Relaxed structures: WAlBi

One point defect at a time was put into WAlBi: Al vacancy; W vacancy; Bi-on-W antisite. The perfect cell has 27 atoms. Its lattice was held, and the atoms relaxed.

A neutral Al vacancy in WAlBi (I4mm), 27-atom cell, relaxed in PBE (GPAW):
{"group": "I4mm", "cell": {"a": 10.569, "c": 9.119}, "sites": [["Al", "8c", 0.1628, 0.1628, 0.5099], ["Al", "8d", 0, 0.3311, 0.0199], ["Bi", "2a", 0, 0, 0.2861], ["Bi", "8c", 0.1598, 0.1598, 0.835], ["Bi", "8d", 0, 0.3349, 0.3314], ["W", "2a", 0, 0, 0.6446], ["W", "8c", 0.1772, 0.1772, 0.1615], ["W", "8d", 0, 0.3336, 0.6551]]}

A neutral W vacancy in WAlBi (I4mm), 27-atom cell, relaxed in PBE (GPAW):
{"group": "I4mm", "cell": {"a": 10.569, "c": 9.119}, "sites": [["Al", "2a", 0, 0, 0.3651], ["Al", "8c", 0.1733, 0.1733, 0.8463], ["Al", "8d", 0, 0.3298, 0.3493], ["Bi", "2a", 0, 0, 0.6776], ["Bi", "8c", 0.1618, 0.1618, 0.155], ["Bi", "8d", 0, 0.334, 0.6639], ["W", "8c", 0.1646, 0.1646, 0.4914], ["W", "8d", 0, 0.3374, 0.9869]]}

A neutral Bi-on-W antisite in WAlBi (I4mm), 27-atom cell, relaxed in PBE (GPAW):
{"group": "I4mm", "cell": {"a": 10.569, "c": 9.119}, "sites": [["Al", "2a", 0, 0, 0.3509], ["Al", "8c", 0.1739, 0.1739, 0.8489], ["Al", "8d", 0, 0.3322, 0.3499], ["Bi", "2a", 0, 0, 0.6549], ["Bi", "2a", 0, 0, 0.9968], ["Bi", "8c", 0.1753, 0.1753, 0.1665], ["Bi", "8d", 0, 0.3335, 0.6627], ["W", "8c", 0.1655, 0.1655, 0.4859], ["W", "8d", 0, 0.3358, 0.9855]]}
